Relaxed structures: K

Films of K with (0001) faces were cut to different thicknesses. Each has the bulk's composition, and bare surfaces. The in-plane lattice was held at the bulk's, and all atoms relaxed.

The (0001) surface of K (P63/mmc), 3.9 Å film, relaxed in PBE (GPAW) (doubtful):
1
Lattice="4.6749 0 0 -2.3375 4.0486 0 0 0 13" pbc="T T F"
K 2.337 1.35 6.5

The (0001) surface of K (P63/mmc), 7.8 Å film, relaxed in PBE (GPAW) (doubtful):
2
Lattice="4.6749 0 0 -2.3375 4.0486 0 0 0 16.9077" pbc="T T F"
K 2.337 1.35 6.535
K 0 2.699 10.373

The (0001) surface of K (P63/mmc), 11.7 Å film, relaxed in PBE (GPAW) (doubtful):
3
Lattice="4.6749 0 0 -2.3375 4.0486 0 0 0 20.8154" pbc="T T F"
K 2.337 1.35 6.599
K 0 2.699 10.408
K 2.337 1.35 14.216

The (0001) surface of K (P63/mmc), 15.6 Å film, relaxed in PBE (GPAW) (doubtful):
4
Lattice="4.6749 0 0 -2.3375 4.0486 0 0 0 24.7231" pbc="T T F"
K 2.337 1.35 6.634
K 0 2.699 10.448
K 2.337 1.35 14.275
K 0 2.699 18.09
